Relaxed structures: GeSi3C3Sn

In GeSi3C3Sn, one Si atom in 12 (next to 3 C) was replaced by Al, In or Sb. All runs used one cell of 32 atoms, in which the atoms and the lattice relaxed.

GeSi3C3Sn (P3m1), relaxed in PBEsol (GPAW):
{"group": "P3m1", "cell": {"a": 3.364, "c": 11.415}, "sites": [["C", "1a", 0, 0, 0.2679], ["C", "1b", "1/3", "2/3", 0.0025], ["C", "1b", "1/3", "2/3", 0.4822], ["Ge", "1c", "2/3", "1/3", 0.7367], ["Si", "1b", "1/3", "2/3", 0.3156], ["Si", "1b", "1/3", "2/3", 0.8398], ["Si", "1c", "2/3", "1/3", 0.528], ["Sn", "1a", 0, 0, 0.0754]]}

Al substituting for Si (next to 3 C) in GeSi3C3Sn (P3m1), 1 in 12, relaxed in PBEsol (GPAW):
{"group": "P3m1", "cell": {"a": 6.72, "c": 11.508}, "sites": [["Al", "1a", 0, 0, 0.5232], ["C", "1b", "1/3", "2/3", 0.0015], ["C", "1b", "1/3", "2/3", 0.4822], ["C", "1c", "2/3", "1/3", 0.264], ["C", "3d", 0.1669, 0.3339, 0.2681], ["C", "3d", 0.3335, 0.1668, 0.0043], ["C", "3d", 0.346, 0.173, 0.4798], ["Ge", "1a", 0, 0, 0.7374], ["Ge", "3d", 0.5017, 0.0034, 0.7361], ["Si", "1b", "1/3", "2/3", 0.3165], ["Si", "1b", "1/3", "2/3", 0.8398], ["Si", "3d", 0.3308, 0.1654, 0.8437], ["Si", "3d", 0.3369, 0.1685, 0.3162], ["Si", "3d", 0.5037, 0.0073, 0.5253], ["Sn", "1c", "2/3", "1/3", 0.076], ["Sn", "3d", 0.167, 0.3341, 0.0769]]}

In substituting for Si (next to 3 C) in GeSi3C3Sn (P3m1), 1 in 12, relaxed in PBEsol (GPAW):
{"group": "P3m1", "cell": {"a": 6.778, "c": 11.533}, "sites": [["C", "1b", "1/3", "2/3", 0.4812], ["C", "1b", "1/3", "2/3", 0.9999], ["C", "1c", "2/3", "1/3", 0.2624], ["C", "3d", 0.1671, 0.3343, 0.2669], ["C", "3d", 0.3357, 0.1678, 0.0054], ["C", "3d", 0.3605, 0.1803, 0.4767], ["Ge", "1a", 0, 0, 0.7525], ["Ge", "3d", 0.5014, 0.0027, 0.736], ["In", "1a", 0, 0, 0.5337], ["Si", "1b", "1/3", "2/3", 0.3157], ["Si", "1b", "1/3", "2/3", 0.8375], ["Si", "3d", 0.3386, 0.1693, 0.3147], ["Si", "3d", 0.3393, 0.1697, 0.8447], ["Si", "3d", 0.5055, 0.011, 0.5249], ["Sn", "1c", "2/3", "1/3", 0.0766], ["Sn", "3d", 0.1672, 0.3343, 0.075]]}

Sb substituting for Si (next to 3 C) in GeSi3C3Sn (P3m1), 1 in 12, relaxed in PBEsol (GPAW):
{"group": "P3m1", "cell": {"a": 6.812, "c": 11.454}, "sites": [["C", "1b", "1/3", "2/3", 0.0012], ["C", "1b", "1/3", "2/3", 0.4812], ["C", "1c", "2/3", "1/3", 0.2653], ["C", "3d", 0.1668, 0.3336, 0.2674], ["C", "3d", 0.336, 0.168, 0.0041], ["C", "3d", 0.3608, 0.1804, 0.478], ["Ge", "1a", 0, 0, 0.7625], ["Ge", "3d", 0.0027, 0.5013, 0.7349], ["Sb", "1a", 0, 0, 0.5373], ["Si", "1b", "1/3", "2/3", 0.3149], ["Si", "1b", "1/3", "2/3", 0.8378], ["Si", "3d", 0.337, 0.1685, 0.3124], ["Si", "3d", 0.3493, 0.1747, 0.8415], ["Si", "3d", 0.5015, 0.003, 0.5264], ["Sn", "1c", "2/3", "1/3", 0.0763], ["Sn", "3d", 0.1667, 0.3334, 0.0738]]}
